Relaxed structures: Ti2ZrMoSe8

In Ti2ZrMoSe8, every Se atom was replaced by S or Te. Each began in the structure of Ti2ZrMoSe8, and the atoms and the lattice relaxed within its symmetry.

Ti2ZrMoSe8 (P2/m), spin-polarized, unstable to distortion according to a learned potential, relaxed in r2SCAN+rVV10 (doubtful):
{"group": "P2/m", "cell": {"a": 6.202, "b": 3.636, "c": 12.192, "beta": 90.13}, "sites": [["Mo", "1h", 0.5, 0.5, 0.5], ["Se", "2m", 0.3221, 0, 0.869], ["Se", "2m", 0.3327, 0, 0.3755], ["Se", "2n", 0.1541, 0.5, 0.1268], ["Se", "2n", 0.1626, 0.5, 0.6239], ["Ti", "1a", 0, 0, 0], ["Ti", "1c", 0, 0, 0.5], ["Zr", "1e", 0.5, 0.5, 0]]}

Ti2ZrMoS8 (P2/m), spin-polarized, unstable to distortion according to a learned potential, relaxed in r2SCAN+rVV10 (doubtful):
{"group": "P2/m", "cell": {"a": 6.003, "b": 3.486, "c": 11.524, "beta": 90.02}, "sites": [["Mo", "1h", 0.5, 0.5, 0.5], ["S", "2m", 0.3203, 0, 0.1282], ["S", "2m", 0.333, 0, 0.6223], ["S", "2n", 0.1532, 0.5, 0.8758], ["S", "2n", 0.1633, 0.5, 0.3791], ["Ti", "1a", 0, 0, 0], ["Ti", "1c", 0, 0, 0.5], ["Zr", "1e", 0.5, 0.5, 0]]}

Ti2ZrMoTe8 (P2/m), spin-polarized, unstable to distortion according to a learned potential, relaxed in rVV10:
{"group": "P2/m", "cell": {"a": 6.661, "b": 3.823, "c": 13.374, "beta": 90.16}, "sites": [["Mo", "1h", 0.5, 0.5, 0.5], ["Te", "2m", 0.324, 0, 0.1372], ["Te", "2m", 0.3333, 0, 0.6298], ["Te", "2n", 0.157, 0.5, 0.8673], ["Te", "2n", 0.165, 0.5, 0.3713], ["Ti", "1a", 0, 0, 0], ["Ti", "1c", 0, 0, 0.5], ["Zr", "1e", 0.5, 0.5, 0]]}

Ti2ZrMoTe8 (P2/m), spin-polarized, unstable to distortion according to a learned potential, relaxed in r2SCAN+rVV10 (doubtful):
{"group": "P2/m", "cell": {"a": 6.605, "b": 3.871, "c": 13.184, "beta": 90.16}, "sites": [["Mo", "1h", 0.5, 0.5, 0.5], ["Te", "2m", 0.3241, 0, 0.8649], ["Te", "2m", 0.3337, 0, 0.373], ["Te", "2n", 0.156, 0.5, 0.1308], ["Te", "2n", 0.1636, 0.5, 0.6269], ["Ti", "1a", 0, 0, 0], ["Ti", "1c", 0, 0, 0.5], ["Zr", "1e", 0.5, 0.5, 0]]}

Ti2ZrMoS8 (P2/m), held on the lattice of Ti2ZrMoSe8, spin-polarized, relaxed in rVV10:
{"group": "P2/m", "cell": {"a": 6.249, "b": 3.595, "c": 12.304, "beta": 90.19}, "sites": [["Mo", "1h", 0.5, 0.5, 0.5], ["S", "2m", 0.3207, 0, 0.1187], ["S", "2m", 0.334, 0, 0.6133], ["S", "2n", 0.1536, 0.5, 0.8848], ["S", "2n", 0.1642, 0.5, 0.3878], ["Ti", "1a", 0, 0, 0], ["Ti", "1c", 0, 0, 0.5], ["Zr", "1e", 0.5, 0.5, 0]]}

Ti2ZrMoS8 (P2/m), held on the lattice of Ti2ZrMoSe8, spin-polarized, relaxed in r2SCAN+rVV10:
{"group": "P2/m", "cell": {"a": 6.202, "b": 3.636, "c": 12.192, "beta": 90.12}, "sites": [["Mo", "1h", 0.5, 0.5, 0.5], ["S", "2m", 0.3203, 0, 0.8832], ["S", "2m", 0.334, 0, 0.3896], ["S", "2n", 0.1535, 0.5, 0.1135], ["S", "2n", 0.1639, 0.5, 0.6103], ["Ti", "1a", 0, 0, 0], ["Ti", "1c", 0, 0, 0.5], ["Zr", "1e", 0.5, 0.5, 0]]}
